Relaxed structures: CdHg2SSe2

In CdHg2SSe2, every Cd atom was replaced by Mg or Zn. Each began in the structure of CdHg2SSe2, and the atoms and the lattice relaxed within its symmetry.

CdHg2SSe2 (Cmc21), relaxed in r2SCAN:
{"group": "Cmc2_1", "cell": {"a": 12.901, "b": 7.442, "c": 7.026}, "sites": [["Cd", "4a", 0, 0.3434, 0.518], ["Hg", "8b", 0.1621, 0.1726, 0.9995], ["S", "4a", 0, 0.3397, 0.8808], ["Se", "8b", 0.1638, 0.1688, 0.382]]}

MgHg2SSe2 (Cmc21), relaxed in r2SCAN:
{"group": "Cmc2_1", "cell": {"a": 12.759, "b": 7.344, "c": 6.945}, "sites": [["Hg", "8b", 0.1617, 0.1764, 0.9991], ["Mg", "4a", 0, 0.3471, 0.5197], ["S", "4a", 0, 0.3503, 0.8725], ["Se", "8b", 0.1593, 0.1714, 0.3856]]}

ZnHg2SSe2 (Cmc21), held on the lattice of CdHg2SSe2, relaxed in r2SCAN:
{"group": "Cmc2_1", "cell": {"a": 12.901, "b": 7.442, "c": 7.026}, "sites": [["Hg", "8b", 0.1595, 0.1754, 0.0007], ["S", "4a", 0, 0.359, 0.8612], ["Se", "8b", 0.1549, 0.1788, 0.3922], ["Zn", "4a", 0, 0.3532, 0.5146]]}

ZnHg2SSe2 (Cmc21), held on the lattice of CdHg2SSe2, relaxed in PBEsol:
{"group": "Cmc2_1", "cell": {"a": 12.784, "b": 7.383, "c": 6.967}, "sites": [["Hg", "8b", 0.1594, 0.1755, 0.9994], ["S", "4a", 0, 0.3579, 0.1378], ["Se", "8b", 0.1552, 0.1781, 0.6084], ["Zn", "4a", 0, 0.3531, 0.4849]]}
